Cd5Mg2Se2Te5 (R3m)

Cd5Mg2Se2Te5 was built from Cd5Zn2Se2Te5 (R3m; itself made from CdTe by substitution) by replacing Zn by Mg.

How was it computed?
Structure relaxed by r2SCAN in the program VASP. Also run on that structure: the hybrid HSE06 (VASP). Relaxed separately: PBEsol (VASP).

Computing times, on virtual CPUs of a shared Intel Xeon server
Method | k-points | One run
r2SCAN (VASP) | 7×7×7 | 5.5 min on 16 CPUs
PBEsol (VASP) | 7×7×7 | 2.7 min on 8 CPUs
HSE06 (VASP) | 4×4×4 | 46 min on 16 CPUs
One run is the wall time to compute the 14-atom cell from scratch, at fixed geometry with those k-points, plus any analysis of its bands, orbitals and charges, which differs between methods. Semilocal runs correct the energies, forces and stresses of HSE06 (VASP) for a coarse k-mesh, and a single run's time leaves them out.

Spin-orbit coupling is left out of the properties listed below, though the crystal holds Te. The HSE06 k-mesh is coarse, which can put its gap about 0.1 eV off.

Where are the atoms?
The crystal is trigonal, R3m (No. 160, hexagonal axes), with a = 4.527 Å, c = 77.619 Å. Its sites are Mg 3a (0, 0, 0.1387), 3a (0, 0, 0.5699); Se 3a (0, 0, 0.7530), 3a (0, 0, 0.4639); Cd 3a (0, 0, 0.0024), 3a (0, 0, 0.7187), 3a (0, 0, 0.4295), 3a (0, 0, 0.8547), 3a (0, 0, 0.2860); Te 3a (0, 0, 0.0389), 3a (0, 0, 0.1747), 3a (0, 0, 0.8913), 3a (0, 0, 0.6060), 3a (0, 0, 0.3225).

What does the calculation predict?
Property | Method and value
Band gap (eV) | r2SCAN gives 1.02, HSE06 gives 1.39, PBEsol gives 0.56
Formation energy (eV/atom) | r2SCAN gives −0.761, PBEsol gives −0.562
Volume per atom (Å³) | r2SCAN gives 32.80, PBEsol gives 32.08
Harmonic-mean electron mass (m_e) | r2SCAN gives 0.154, PBEsol gives 0.096
Harmonic-mean hole mass (m_e) | r2SCAN gives 0.33, PBEsol gives 0.24

In r2SCAN the gap is direct; the valence edge is mainly Te p; the conduction edge is mainly Cd s and Se s.

What is known of its stability?
At 0 K, the machine-learned potential SevenNet-l3i5+D3(BJ) finds no imaginary vibration in a supercell of 56 atoms.